Relaxed structures: Al4As3Sb

Films of Al4As3Sb with (010) faces were cut to different thicknesses. Each has the bulk's composition, and bare surfaces. Indices refer to the conventional cell of the ordered crystal (Cm). On the cubic axes of the simpler crystal in which As and Sb aren't told apart, (010) is of the type {110}. The in-plane lattice was held at the bulk's, and all atoms relaxed.

Al4As3Sb (Cm), relaxed in r2SCAN (VASP):
{"group": "Cm", "cell": {"a": 13.607, "b": 4.103, "c": 7.11, "beta": 100.04}, "sites": [["Al", "2a", 0.0027, 0, 0], ["Al", "2a", 0.2521, 0.5, 0.2353], ["Al", "2a", 0.2563, 0, 0.7688], ["Al", "2a", 0.489, 0, 0.4964], ["As", "2a", 0.1876, 0, 0.0638], ["As", "2a", 0.4356, 0.5, 0.3058], ["As", "2a", 0.4401, 0, 0.8184], ["Sb", "2a", 0.1865, 0.5, 0.5615]]}

The (010) surface of Al4As3Sb (Cm), 4.1 Å film, relaxed in r2SCAN (VASP):
16
Lattice="7.1095 0.0005 0 -2.3727 13.3982 0 0 0 15.0517" pbc="T T F"
Sb 3.366 2.375 5.969
As 0.969 5.79 6.375
As -1.379 9.082 6.416
As 3.385 12.362 6.355
Al 3.756 0.051 7.19
Al 1.306 3.526 7.177
Al -0.992 6.863 7.334
Al 3.798 10.196 7.371
Al 0.195 0.164 7.718
Al 4.984 3.497 7.681
Al 2.569 6.75 7.862
Al 0.12 10.226 7.875
As -0.192 2.382 8.636
As 4.571 5.663 8.697
As -0.218 12.489 8.677
Sb 2.18 9.074 9.082

The (010) surface of Al4As3Sb (Cm), 4.1 Å film, relaxed in PBEsol (VASP):
16
Lattice="7.1075 0 0 -2.3728 13.395 0 0 0 15.0517" pbc="T T F"
Sb 3.355 2.367 5.979
As 0.958 5.774 6.344
As 3.379 12.363 6.326
As -1.387 9.074 6.37
Al 3.762 0.055 7.224
Al 1.311 3.526 7.217
Al -0.984 6.87 7.349
Al 3.808 10.203 7.38
Al 0.202 0.172 7.703
Al 4.994 3.506 7.672
Al 2.575 6.752 7.828
Al 0.124 10.223 7.834
As -0.201 2.376 8.682
As 4.566 5.666 8.725
As -0.228 12.471 8.707
Sb 2.168 9.065 9.072

The (010) surface of Al4As3Sb (Cm), 6.2 Å film, relaxed in r2SCAN (VASP):
24
Lattice="7.1095 0.0005 0 -2.3727 13.3982 0 0 0 17.1033" pbc="T T F"
Sb 3.575 2.536 6.116
As 1.076 5.849 6.341
As -1.149 9.203 6.314
As 3.642 12.592 6.348
Al 3.803 0.025 6.915
Al 1.241 3.504 6.897
Al -1.054 6.853 6.949
Al 3.851 10.236 6.855
As -0.179 2.391 8.552
Al 4.59 3.245 8.552
As 4.535 5.747 8.552
Al 2.102 6.41 8.552
Sb 2.199 9.072 8.552
Al -0.308 9.943 8.552
As -0.143 12.443 8.552
Al 4.598 13.285 8.552
Al 3.803 0.025 10.188
Al 1.241 3.504 10.206
Al -1.054 6.853 10.154
Al 3.851 10.236 10.248
As 1.076 5.849 10.762
As -1.149 9.203 10.79
As 3.642 12.592 10.756
Sb 3.575 2.536 10.987

The (010) surface of Al4As3Sb (Cm), 6.2 Å film, relaxed in PBEsol (VASP):
24
Lattice="7.1075 0 0 -2.3728 13.395 0 0 0 17.1033" pbc="T T F"
Sb 3.585 2.544 6.111
As 1.086 5.855 6.32
As -1.139 9.207 6.295
As 3.65 12.597 6.329
Al 3.811 0.037 6.942
Al 1.253 3.507 6.921
Al 3.854 10.237 6.885
Al -1.046 6.858 6.971
As -0.193 2.38 8.552
Al 4.569 3.231 8.552
As 4.519 5.737 8.552
Al 2.078 6.385 8.552
Sb 2.178 9.053 8.552
Al -0.336 9.926 8.552
As -0.159 12.431 8.552
Al 4.575 13.266 8.552
Al -1.046 6.858 10.132
Al 3.811 0.037 10.162
Al 1.253 3.507 10.183
Al 3.854 10.237 10.218
As 1.086 5.855 10.783
As -1.139 9.207 10.809
As 3.65 12.597 10.774
Sb 3.585 2.544 10.992

The (010) surface of Al4As3Sb (Cm), 8.2 Å film, relaxed in r2SCAN (VASP):
32
Lattice="7.1095 0.0005 0 -2.3727 13.3982 0 0 0 19.155" pbc="T T F"
Sb 3.567 2.517 6.024
As -1.146 9.218 6.288
As 1.12 5.853 6.371
As 3.61 12.596 6.36
Al 3.887 10.262 6.947
Al 3.811 0.071 7.019
Al 1.332 3.529 7.012
Al -0.963 6.915 7.059
Al 4.701 3.319 8.326
Al -0.247 9.997 8.438
Al 2.239 6.474 8.47
Al 4.621 13.329 8.477
As -0.122 2.426 8.614
As 4.639 5.789 8.592
Sb 2.25 9.124 8.626
As -0.144 12.467 8.59
Sb 3.436 2.425 10.529
As -1.308 9.126 10.541
As 1.043 5.768 10.565
As 3.453 12.488 10.563
Al 0.94 3.298 10.717
Al 5.808 6.63 10.678
Al 1.052 13.173 10.685
Al 3.515 10.018 10.829
Al 0.223 0.216 12.096
Al 2.624 6.771 12.136
Al 0.145 10.228 12.143
Al 5.073 3.563 12.208
As 4.796 5.897 12.794
As -0.066 12.552 12.784
As 0.04 2.519 12.867
Sb 2.38 9.216 13.131

The (010) surface of Al4As3Sb (Cm), 8.2 Å film, relaxed in PBEsol (VASP):
32
Lattice="7.1075 0 0 -2.3728 13.395 0 0 0 19.155" pbc="T T F"
Sb 3.566 2.518 6.01
As -1.143 9.219 6.258
As 3.613 12.6 6.343
As 1.128 5.852 6.351
Al 3.897 10.267 6.991
Al 3.826 0.093 7.066
Al 1.354 3.535 7.062
Al -0.946 6.928 7.096
Al 4.69 3.312 8.31
Al -0.259 9.986 8.423
Al 2.227 6.461 8.465
Al 4.607 13.317 8.476
As -0.134 2.418 8.636
As 4.629 5.78 8.601
Sb 2.237 9.113 8.649
As -0.155 12.457 8.6
Sb 3.423 2.416 10.506
As -1.32 9.115 10.519
As 1.031 5.76 10.555
As 3.443 12.478 10.554
Al 0.927 3.289 10.732
Al 5.794 6.62 10.679
Al 1.041 13.159 10.69
Al 3.503 10.009 10.845
Al 0.241 0.23 12.059
Al 2.64 6.79 12.089
Al 0.167 10.232 12.093
Al 5.083 3.569 12.164
As 4.799 5.903 12.812
As -0.059 12.55 12.804
As 0.043 2.522 12.897
Sb 2.379 9.216 13.145

The (010) surface of Al4As3Sb (Cm), 10.3 Å film, relaxed in r2SCAN (VASP):
40
Lattice="7.1095 0.0005 0 -2.3727 13.3982 0 0 0 21.2067" pbc="T T F"
Sb 3.593 2.538 6.05
As -1.096 9.24 6.321
As 1.13 5.872 6.389
As 3.657 12.632 6.381
Al 3.925 10.288 6.896
Al 3.848 0.086 7.015
Al 1.341 3.546 6.988
Al -0.956 6.929 7.058
Al 4.699 3.323 8.378
Al 2.228 6.478 8.513
Sb 2.267 9.122 8.508
Al -0.213 10.006 8.494
Al 4.659 13.35 8.515
As -0.12 2.433 8.566
As 4.624 5.794 8.572
As -0.114 12.476 8.58
Sb 3.48 2.474 10.603
Al 0.954 3.319 10.603
As 1.046 5.788 10.603
Al 5.801 6.641 10.603
As -1.239 9.149 10.603
Al 3.594 10.071 10.603
As 3.545 12.544 10.603
Al 1.13 13.205 10.603
As -0.12 2.433 12.64
As 4.624 5.794 12.635
As -0.114 12.476 12.626
Al 2.228 6.478 12.694
Sb 2.267 9.122 12.699
Al -0.213 10.006 12.712
Al 4.659 13.35 12.691
Al 4.699 3.323 12.829
Al -0.956 6.929 14.149
Al 3.848 0.086 14.191
Al 1.341 3.546 14.218
Al 3.925 10.288 14.311
As 1.13 5.872 14.818
As 3.657 12.632 14.826
As -1.096 9.24 14.886
Sb 3.593 2.538 15.156

The (010) surface of Al4As3Sb (Cm), 10.3 Å film, relaxed in PBEsol (VASP):
40
Lattice="7.1075 0 0 -2.3728 13.395 0 0 0 21.2067" pbc="T T F"
Sb 3.598 2.541 6.046
As -1.082 9.246 6.302
As 1.142 5.878 6.371
As 3.662 12.64 6.364
Al 3.938 10.294 6.933
Al 1.361 3.554 7.025
Al 3.861 0.104 7.057
Al -0.938 6.942 7.094
Al 4.686 3.315 8.375
Al 2.218 6.466 8.512
Sb 2.256 9.11 8.511
Al -0.224 9.996 8.493
Al 4.644 13.34 8.515
As -0.13 2.425 8.57
As 4.616 5.786 8.574
As -0.127 12.468 8.584
Sb 3.473 2.472 10.603
Al 0.945 3.313 10.603
As 1.04 5.784 10.603
Al 5.791 6.632 10.603
As -1.241 9.139 10.603
Al 3.586 10.062 10.603
As 3.534 12.537 10.603
Al 1.12 13.197 10.603
As -0.13 2.425 12.637
As 4.616 5.786 12.633
As -0.127 12.468 12.623
Al 2.218 6.466 12.695
Sb 2.256 9.11 12.695
Al -0.224 9.996 12.714
Al 4.644 13.34 12.692
Al 4.686 3.315 12.832
Al 3.861 0.104 14.149
Al -0.938 6.942 14.113
Al 1.361 3.554 14.181
Al 3.938 10.294 14.274
As 1.142 5.878 14.835
As 3.662 12.64 14.842
As -1.082 9.246 14.904
Sb 3.598 2.541 15.161
